Relaxed structures: Na3OCl

Biaxial strain was applied to Na3OCl in the (001) plane. Positive strain is tensile. The atoms and the rest of the lattice relaxed, so that the only stress is the imposed one.

Na3OCl (Pm-3m), relaxed in PBE (CP2K):
{"group": "Pm-3m", "cell": {"a": 4.563}, "sites": [["Cl", "1b", 0.5, 0.5, 0.5], ["Na", "3d", 0, 0, 0.5], ["O", "1a", 0, 0, 0]]}

Na3OCl (Pm-3m), -2% biaxial strain in the (001) plane, relaxed in LDA (VASP):
{"group": "P4/mmm", "cell": {"a": 4.299, "c": 4.42}, "sites": [["Cl", "1d", 0.5, 0.5, 0.5], ["Na", "1b", 0, 0, 0.5], ["Na", "2f", 0, 0.5, 0], ["O", "1a", 0, 0, 0]]}

Na3OCl (Pm-3m), -2% biaxial strain in the (001) plane, relaxed in r2SCAN (our DFT code):
{"group": "P4/mmm", "cell": {"a": 4.377, "c": 4.501}, "sites": [["Cl", "1d", 0.5, 0.5, 0.5], ["Na", "1b", 0, 0, 0.5], ["Na", "2f", 0, 0.5, 0], ["O", "1a", 0, 0, 0]]}

Na3OCl (Pm-3m), -2% biaxial strain in the (001) plane, relaxed in PBE (CP2K):
{"group": "P4/mmm", "cell": {"a": 4.472, "c": 4.603}, "sites": [["Cl", "1d", 0.5, 0.5, 0.5], ["Na", "1b", 0, 0, 0.5], ["Na", "2f", 0, 0.5, 0], ["O", "1a", 0, 0, 0]]}

Na3OCl (Pm-3m), -1% biaxial strain in the (001) plane, relaxed in LDA (VASP):
{"group": "P4/mmm", "cell": {"a": 4.343, "c": 4.403}, "sites": [["Cl", "1d", 0.5, 0.5, 0.5], ["Na", "1b", 0, 0, 0.5], ["Na", "2f", 0, 0.5, 0], ["O", "1a", 0, 0, 0]]}

Na3OCl (Pm-3m), -1% biaxial strain in the (001) plane, relaxed in r2SCAN (our DFT code):
{"group": "P4/mmm", "cell": {"a": 4.422, "c": 4.483}, "sites": [["Cl", "1d", 0.5, 0.5, 0.5], ["Na", "1b", 0, 0, 0.5], ["Na", "2f", 0, 0.5, 0], ["O", "1a", 0, 0, 0]]}

Na3OCl (Pm-3m), -1% biaxial strain in the (001) plane, relaxed in PBE (CP2K):
{"group": "P4/mmm", "cell": {"a": 4.518, "c": 4.582}, "sites": [["Cl", "1d", 0.5, 0.5, 0.5], ["Na", "1b", 0, 0, 0.5], ["Na", "2f", 0, 0.5, 0], ["O", "1a", 0, 0, 0]]}

Na3OCl (Pm-3m), +1% biaxial strain in the (001) plane, relaxed in LDA (VASP):
{"group": "P4/mmm", "cell": {"a": 4.43, "c": 4.371}, "sites": [["Cl", "1d", 0.5, 0.5, 0.5], ["Na", "1b", 0, 0, 0.5], ["Na", "2f", 0, 0.5, 0], ["O", "1a", 0, 0, 0]]}

Na3OCl (Pm-3m), +1% biaxial strain in the (001) plane, relaxed in r2SCAN (our DFT code):
{"group": "P4/mmm", "cell": {"a": 4.511, "c": 4.45}, "sites": [["Cl", "1d", 0.5, 0.5, 0.5], ["Na", "1b", 0, 0, 0.5], ["Na", "2f", 0, 0.5, 0], ["O", "1a", 0, 0, 0]]}

Na3OCl (Pm-3m), +1% biaxial strain in the (001) plane, relaxed in PBE (CP2K):
{"group": "P4/mmm", "cell": {"a": 4.609, "c": 4.546}, "sites": [["Cl", "1d", 0.5, 0.5, 0.5], ["Na", "1b", 0, 0, 0.5], ["Na", "2f", 0, 0.5, 0], ["O", "1a", 0, 0, 0]]}

Na3OCl (Pm-3m), +2% biaxial strain in the (001) plane, relaxed in LDA (VASP):
{"group": "P4/mmm", "cell": {"a": 4.474, "c": 4.356}, "sites": [["Cl", "1d", 0.5, 0.5, 0.5], ["Na", "1b", 0, 0, 0.5], ["Na", "2f", 0, 0.5, 0], ["O", "1a", 0, 0, 0]]}

Na3OCl (Pm-3m), +2% biaxial strain in the (001) plane, relaxed in r2SCAN (our DFT code):
{"group": "P4/mmm", "cell": {"a": 4.555, "c": 4.435}, "sites": [["Cl", "1d", 0.5, 0.5, 0.5], ["Na", "1b", 0, 0, 0.5], ["Na", "2f", 0, 0.5, 0], ["O", "1a", 0, 0, 0]]}

Na3OCl (Pm-3m), +2% biaxial strain in the (001) plane, relaxed in PBE (CP2K):
{"group": "P4/mmm", "cell": {"a": 4.655, "c": 4.529}, "sites": [["Cl", "1d", 0.5, 0.5, 0.5], ["Na", "1b", 0, 0, 0.5], ["Na", "2f", 0, 0.5, 0], ["O", "1a", 0, 0, 0]]}

Na3OCl (Pm-3m), +2% biaxial strain in the (001) plane, other dimensions held, relaxed in LDA (VASP):
{"group": "P4/mmm", "cell": {"a": 4.474, "c": 4.386}, "sites": [["Cl", "1d", 0.5, 0.5, 0.5], ["Na", "1b", 0, 0, 0.5], ["Na", "2f", 0, 0.5, 0], ["O", "1a", 0, 0, 0]]}

Na3OCl (Pm-3m), +2% biaxial strain in the (001) plane, other dimensions held, relaxed in r2SCAN (our DFT code):
{"group": "P4/mmm", "cell": {"a": 4.555, "c": 4.466}, "sites": [["Cl", "1d", 0.5, 0.5, 0.5], ["Na", "1b", 0, 0, 0.5], ["Na", "2f", 0, 0.5, 0], ["O", "1a", 0, 0, 0]]}

Na3OCl (Pm-3m), +2% biaxial strain in the (001) plane, other dimensions held, relaxed in PBE (CP2K):
{"group": "P4/mmm", "cell": {"a": 4.655, "c": 4.563}, "sites": [["Cl", "1d", 0.5, 0.5, 0.5], ["Na", "1b", 0, 0, 0.5], ["Na", "2f", 0, 0.5, 0], ["O", "1a", 0, 0, 0]]}
